Relaxed structures: PdSn

Superlattices of PdSn and PdAl were built with (010) interfaces. Each has n planes of Sn and then n of Al, and n was varied. Each stands free: its atoms and lattice relaxed, so the two kinds of layer share one in-plane lattice. The two pure crystals are given unstrained, in the same structure.

PdSn (Pnma), relaxed in HSE06:
{"group": "Pnma", "cell": {"a": 6.112, "b": 3.927, "c": 6.425}, "sites": [["Pd", "4c", 0.0097, 0.25, 0.8108], ["Sn", "4c", 0.1906, 0.25, 0.4072]]}

Pd2AlSn (Pmc21), 1 + 1 superlattice, relaxed in PBEsol:
{"group": "Pmc2_1", "cell": {"a": 3.428, "b": 6.576, "c": 6.099}, "sites": [["Al", "2b", 0.5, 0.169, 0.8058], ["Pd", "2a", 0, 0.0549, 0.5097], ["Pd", "2b", 0.5, 0.4244, 0.5027], ["Sn", "2a", 0, 0.3188, 0.1818]]}

Pd2AlSn (Pmc21), 1 + 1 superlattice, relaxed in HSE06:
{"group": "Pmc2_1", "cell": {"a": 3.45, "b": 6.633, "c": 6.09}, "sites": [["Al", "2b", 0.5, 0.1666, 0.8035], ["Pd", "2a", 0, 0.0523, 0.508], ["Pd", "2b", 0.5, 0.4247, 0.5052], ["Sn", "2a", 0, 0.3191, 0.1833]]}

Pd2AlSn (P21/c), 2 + 2 superlattice, relaxed in PBEsol:
{"group": "P2_1/c", "cell": {"a": 6.992, "b": 6.503, "c": 6.001, "beta": 90.22}, "sites": [["Al", "4e", 0.3841, 0.554, 0.1853], ["Pd", "4e", 0.1638, 0.6946, 0.489], ["Pd", "4e", 0.4016, 0.1922, 0.0062], ["Sn", "4e", 0.1232, 0.0913, 0.3034]]}

Pd2AlSn (P21/c), 2 + 2 superlattice, relaxed in HSE06:
{"group": "P2_1/c", "cell": {"a": 7.015, "b": 6.542, "c": 6.02, "beta": 90.16}, "sites": [["Al", "4e", 0.3845, 0.5551, 0.1879], ["Pd", "4e", 0.162, 0.6959, 0.4899], ["Pd", "4e", 0.4008, 0.1937, 0.0056], ["Sn", "4e", 0.124, 0.0897, 0.3033]]}

PdAl (Pnma), relaxed in r2SCAN:
{"group": "Pnma", "cell": {"a": 4.986, "b": 4.403, "c": 5.234}, "sites": [["Al", "4c", 0.1072, 0.25, 0.3761], ["Pd", "4c", 0.1279, 0.25, 0.8784]]}

PdAl (Pnma), relaxed in PBEsol (doubtful: it relaxed to a cell whose proportions differ from the given one's by over 8%):
{"group": "Pnma", "cell": {"a": 5.245, "b": 4.267, "c": 5.211}, "sites": [["Al", "4c", 0.1471, 0.25, 0.3648], ["Pd", "4c", 0.0687, 0.25, 0.8433]]}

PdAl (Pnma), relaxed in HSE06:
{"group": "Pnma", "cell": {"a": 5.013, "b": 4.409, "c": 5.205}, "sites": [["Al", "4c", 0.1111, 0.25, 0.3776], ["Pd", "4c", 0.1311, 0.25, 0.8795]]}
